Relaxed structures: RbAuTe

Films of RbAuTe with (11-20) faces were cut to different thicknesses. Each has the bulk's composition, and bare surfaces. The in-plane lattice was held at the bulk's, and all atoms relaxed.

The (11-20) surface of RbAuTe (P63/mmc), 4.7 Å film, relaxed in r2SCAN (VASP):
12
Lattice="10.4727 0 0 0 8.1995 0 0 0 15.3424" pbc="T T F"
Te 7.855 0.001 6.071
Te 2.618 8.198 6.071
Rb 0 4.1 6.509
Rb 5.236 4.1 6.509
Au 2.618 2.049 7.671
Au 7.855 2.051 7.672
Au 2.618 6.149 7.672
Au 7.855 6.151 7.671
Rb 0 0 8.833
Rb 5.236 0 8.833
Te 2.618 4.099 9.272
Te 7.855 4.101 9.272

The (11-20) surface of RbAuTe (P63/mmc), 4.7 Å film, relaxed in PBEsol (VASP):
12
Lattice="10.3948 0 0 0 8.1146 0 0 0 15.3424" pbc="T T F"
Te 7.796 0.001 6.068
Te 2.599 8.113 6.068
Rb 0 4.057 6.561
Rb 5.197 4.057 6.561
Au 2.599 2.028 7.671
Au 7.796 2.03 7.672
Au 2.599 6.085 7.672
Au 7.796 6.087 7.671
Rb 0 0 8.781
Rb 5.197 0 8.781
Te 2.599 4.056 9.274
Te 7.796 4.059 9.274

The (11-20) surface of RbAuTe (P63/mmc), 7.0 Å film, relaxed in r2SCAN (VASP):
18
Lattice="10.4727 0 0 0 8.1995 0 0 0 17.6848" pbc="T T F"
Te 2.618 1.458 6.264
Te 7.855 6.742 6.264
Rb 0 4.1 6.431
Rb 5.236 4.1 6.431
Au 7.855 1.011 7.122
Au 2.618 7.189 7.122
Rb 0 0 8.842
Rb 5.236 0 8.842
Au 2.618 2.111 8.842
Te 7.855 3.007 8.842
Te 2.618 5.193 8.842
Au 7.855 6.089 8.842
Au 7.855 1.011 10.563
Au 2.618 7.189 10.563
Rb 0 4.1 11.254
Rb 5.236 4.1 11.254
Te 2.618 1.458 11.421
Te 7.855 6.742 11.421

The (11-20) surface of RbAuTe (P63/mmc), 7.0 Å film, relaxed in PBEsol (VASP):
18
Lattice="10.3948 0 0 0 8.1146 0 0 0 17.6848" pbc="T T F"
Te 2.599 1.447 6.294
Te 7.796 6.668 6.294
Rb 0 4.057 6.465
Rb 5.197 4.057 6.465
Au 7.796 1.005 7.155
Au 2.599 7.11 7.155
Rb 0 0 8.842
Rb 5.197 0 8.842
Au 2.599 2.158 8.842
Te 7.796 3.013 8.842
Te 2.599 5.101 8.842
Au 7.796 5.956 8.842
Au 7.796 1.005 10.529
Au 2.599 7.11 10.529
Rb 0 4.057 11.22
Rb 5.197 4.057 11.22
Te 2.599 1.447 11.391
Te 7.796 6.668 11.391

The (11-20) surface of RbAuTe (P63/mmc), 9.4 Å film, relaxed in r2SCAN (VASP):
24
Lattice="10.4727 0 0 0 8.1995 0 0 0 20.0272" pbc="T T F"
Te 2.618 1.632 6.193
Te 7.855 6.568 6.193
Rb 0 4.1 6.412
Rb 5.236 4.1 6.412
Au 7.855 0.772 7.139
Au 2.618 7.427 7.139
Te 7.855 2.814 8.748
Te 2.618 5.385 8.748
Au 2.618 2.196 8.779
Au 7.855 6.004 8.779
Rb 0 0 9.042
Rb 5.236 0 9.042
Rb 0 4.1 10.985
Rb 5.236 4.1 10.985
Au 7.855 1.904 11.249
Au 2.618 6.296 11.249
Te 2.618 1.286 11.28
Te 7.855 6.914 11.28
Au 2.618 3.327 12.888
Au 7.855 4.872 12.888
Rb 0 0 13.616
Rb 5.236 0 13.616
Te 7.855 2.468 13.835
Te 2.618 5.732 13.835

The (11-20) surface of RbAuTe (P63/mmc), 9.4 Å film, relaxed in PBEsol (VASP):
24
Lattice="10.3948 0 0 0 8.1146 0 0 0 20.0272" pbc="T T F"
Te 2.599 1.532 6.258
Te 7.796 6.583 6.258
Rb 0 4.057 6.473
Rb 5.197 4.057 6.473
Au 7.796 0.88 7.158
Au 2.599 7.235 7.158
Au 2.599 2.36 8.774
Te 7.796 2.859 8.84
Te 2.599 5.256 8.84
Au 7.796 5.755 8.774
Rb 0 0 8.959
Rb 5.197 0 8.959
Rb 0 4.057 11.069
Rb 5.197 4.057 11.069
Te 2.599 1.199 11.187
Te 7.796 6.916 11.187
Au 7.796 1.698 11.254
Au 2.599 6.417 11.254
Au 2.599 3.177 12.869
Au 7.796 4.937 12.869
Rb 0 0 13.555
Rb 5.197 0 13.555
Te 7.796 2.525 13.769
Te 2.599 5.589 13.769
